Relaxed structures: VAl3

In VAl3, every Al atom was replaced by Pd or Pt. Each began in the structure of VAl3, and the atoms and the lattice relaxed within its symmetry.

VPd3 (I4/mmm), spin-polarized, not the ground state, relaxed in PBE (VASP):
{"group": "I4/mmm", "cell": {"a": 3.871, "c": 7.83}, "sites": [["Pd", "2b", 0, 0, 0.5], ["Pd", "4d", 0, 0.5, 0.25], ["V", "2a", 0, 0, 0]]}

VPt3 (I4/mmm), spin-polarized, not the ground state, relaxed in PBE (VASP):
{"group": "I4/mmm", "cell": {"a": 3.885, "c": 7.923}, "sites": [["Pt", "2b", 0, 0, 0.5], ["Pt", "4d", 0, 0.5, 0.25], ["V", "2a", 0, 0, 0]]}

VPt3 (I4/mmm), held on the lattice of VAl3, spin-polarized, relaxed in PBE (VASP):
{"group": "I4/mmm", "cell": {"a": 3.767, "c": 8.312}, "sites": [["Pt", "2b", 0, 0, 0.5], ["Pt", "4d", 0, 0.5, 0.25], ["V", "2a", 0, 0, 0]]}
